Computed properties of KLiTa2O6 (C2)

The starting structure is that of LiNbO3 (C2/m), with half of the Li replaced by K and Nb replaced by Ta in one ordered arrangement.

Method
We optimised the atoms and lattice with plane-wave PBEsol in VASP, keeping the symmetry. We then ran the hybrid PBE0@PBE (GPAW) and r2SCAN (VASP) on the result. For comparison we relaxed it with the machine-learned potential SevenNet-0.

Computing times, on virtual CPUs of a shared server
Method | k-points | One run
PBEsol (VASP) | 6×6×5 | not given
r2SCAN (VASP) | 6×6×5 | not given
PBE0@PBE (GPAW) | 3×3×3 | 3.6 min on 2 CPUs
SevenNet-0 | n/a | under 1 s on 1 CPU
One run is the wall time to compute the 10-atom cell from scratch, at fixed geometry with those k-points, plus any analysis of its bands, orbitals and charges, which differs between methods.

Structure
data_KLiTa2O6
_symmetry_space_group_name_H-M 'C2'
_symmetry_Int_Tables_number 5
_cell_length_a 5.269
_cell_length_b 9.539
_cell_length_c 5.482
_cell_angle_alpha 90
_cell_angle_beta 91.15
_cell_angle_gamma 90
loop_
_atom_site_label
_atom_site_fract_x
_atom_site_fract_y
_atom_site_fract_z
Li1 0 0.739 0.5
O1 0.111 0.9779 0.2001
O2 0.2175 0.6901 0.2174
O3 0.2258 0.263 0.2176
K1 0 0.4427 0.5
Ta1 0 0.816 0
Ta2 0 0.1404 0

Ta has 6 O at 1.96 to 2.04 Å.

Properties
Property | Method and value
Band gap (eV) | PBEsol gives 4.22, PBE0@PBE gives 6.84, r2SCAN gives 4.75
Formation energy (eV/atom) | PBEsol gives −2.696, SevenNet-0 gives −2.662
Volume per atom (Å³) | PBEsol gives 13.77, SevenNet-0 gives 14.21
Harmonic-mean hole mass (m_e) | PBEsol gives 1.61
Highest TO phonon at Γ (cm⁻¹) | PBEsol gives 775, SevenNet-0 gives 748

In PBEsol the gap is indirect; the valence edge is mainly O p; the conduction edge is mainly Ta d.

Stability
At 0 K, PBEsol finds no imaginary vibration at the zone centre, though SevenNet-0 finds it unstable against strain.